Computed properties of Mn3PdTe4 (P2/m)

The starting structure is that of MnTe (P6_3/mmc), with 1/4 of the Mn replaced by Pd in one ordered arrangement.

How was it computed?
VASP relaxed the cell in PBE, with PBE PAW potentials (Mn_pv, Pd, Te), a 500 eV cutoff, Gaussian smearing of 0.1 eV. That geometry also served for all-electron LDA (FLEUR). A copy was also relaxed with the machine-learned potential MACE-MPA-0.

Computing times, on virtual CPUs of a shared server
Method | k-points | One run
PBE (VASP) | 6×9×5 | not given
LDA (FLEUR) | 6×9×5 | 9.7 min on 8 CPUs
MACE-MPA-0 | n/a | under 1 s on 1 CPU
One run is the wall time to compute the 8-atom cell from scratch, at fixed geometry with those k-points, plus any analysis of its bands, orbitals and charges, which differs between methods.

The density of states is a broadened average over interpolated bands, and can be 20% or more from the value at the Fermi level itself. The formation energy's elemental references include antiferromagnetic fcc Mn. Bulk Mn3PdTe4 was computed with one antiparallel order, which can lower its symmetry. At its relaxed geometry under PBE, the parallel order ends about 65 meV per magnetic atom higher, and no other order was tried.

What does the calculation predict?
Property | PBE | MACE-MPA-0 | LDA
Formation energy (eV/atom) | −0.184 | −0.200 | n/a
Spin moment per atom (μB) | 0.46 | n/a | 0.46
Volume per atom (Å³) | 22.66 | 23.25 | n/a
Bulk modulus (GPa) | n/a | 43 | n/a
Density of states at E_F (states/eV per atom) | 0.45 | n/a | 0.54

It has no band gap in PBE, and the states at the Fermi level are mainly Mn d, Te p and Pd d.

What is known of its stability?
At 0 K, MACE-MPA-0 finds a vibration that is very soft or unstable.

Where are the atoms?
Monoclinic, P2/m (No. 10), with a = 6.060 Å, b = 4.158 Å, c = 7.193 Å, β = 90.5°
Mn 1d (1/2, 0, 0), 1f (0, 1/2, 1/2), 1h (1/2, 1/2, 1/2)
Pd 1a (0, 0, 0)
Te 2n (0.752, 1/2, 0.170), 2m (0.251, 0, 0.334)